Relaxed structures: Ca2Rh

Films of Ca2Rh were cut with (100) or (101) faces. Each has the bulk's composition, and bare surfaces. The in-plane lattice was held at the bulk's, and all atoms relaxed.

Ca2Rh (I4/mcm), relaxed in r2SCAN+SOC:
{"group": "I4/mcm", "cell": {"a": 7.012, "c": 6.266}, "sites": [["Ca", "8h", 0.186, 0.314, 0.5], ["Rh", "4a", 0, 0, 0.25]]}

The (100) surface of Ca2Rh (I4/mcm), 10.4 Å film, relaxed in r2SCAN:
18
Lattice="7.0102 0 0 0 6.2677 0 0 0 22.4931" pbc="T T F"
Ca 4.686 0 6.537
Ca 2.324 3.134 6.537
Rh 3.505 1.567 8.405
Rh 3.505 4.701 8.405
Ca 1.172 0 8.75
Ca 5.839 3.134 8.75
Ca 4.903 0 10.286
Ca 2.107 3.134 10.286
Rh 0 1.567 11.247
Rh 0 4.701 11.247
Ca 2.107 0 12.207
Ca 4.903 3.134 12.207
Ca 5.839 0 13.743
Ca 1.172 3.134 13.743
Rh 3.505 1.567 14.088
Rh 3.505 4.701 14.088
Ca 2.324 0 15.957
Ca 4.686 3.134 15.957

The (100) surface of Ca2Rh (I4/mcm), 10.4 Å film, relaxed in PBEsol:
18
Lattice="6.9427 0 0 0 6.1544 0 0 0 22.4931" pbc="T T F"
Ca 4.673 0 6.541
Ca 2.27 3.077 6.541
Rh 3.471 1.539 8.38
Rh 3.471 4.616 8.38
Ca 1.144 0 8.782
Ca 5.798 3.077 8.782
Ca 4.838 0 10.279
Ca 2.105 3.077 10.279
Rh 0 1.539 11.247
Rh 0 4.616 11.247
Ca 2.105 0 12.214
Ca 4.838 3.077 12.214
Ca 5.798 0 13.711
Ca 1.144 3.077 13.711
Rh 3.471 1.539 14.113
Rh 3.471 4.616 14.113
Ca 2.27 0 15.952
Ca 4.673 3.077 15.952

The (100) surface of Ca2Rh (I4/mcm), 10.4 Å film, relaxed in r2SCAN+SOC:
18
Lattice="7.0122 0 0 0 6.2666 0 0 0 22.4931" pbc="T T F"
Ca 4.688 0 6.535
Ca 2.324 3.133 6.535
Rh 3.506 1.567 8.404
Rh 3.506 4.7 8.404
Ca 1.172 0 8.749
Ca 5.841 3.133 8.749
Ca 4.904 0 10.286
Ca 2.108 3.133 10.286
Rh 0 1.567 11.247
Rh 0 4.7 11.247
Ca 2.108 0 12.207
Ca 4.904 3.133 12.207
Ca 5.841 0 13.744
Ca 1.172 3.133 13.744
Rh 3.506 1.567 14.089
Rh 3.506 4.7 14.089
Ca 2.324 0 15.958
Ca 4.688 3.133 15.958

The (101) surface of Ca2Rh (I4/mcm), 11.5 Å film, relaxed in r2SCAN+SOC:
15
Lattice="5.8654 -0.0101 0 -1.6641 5.6244 0 0 0 22.8217" pbc="T T F"
Ca 0.563 2.351 6.369
Ca 2.087 5.487 6.872
Rh -0.705 5.028 7.123
Ca 3.697 3.144 8.766
Rh 0.793 3.808 8.984
Ca 1.061 0.892 9.416
Ca 2.186 5.461 11.069
Rh 2.485 2.535 11.411
Ca -0.49 3.084 11.752
Ca 1.31 0.706 13.405
Rh 4.183 1.271 13.838
Ca 2.727 3.87 14.056
Rh 5.776 0.178 15.699
Ca -0.436 2.996 15.95
Ca 2.85 0.639 16.453
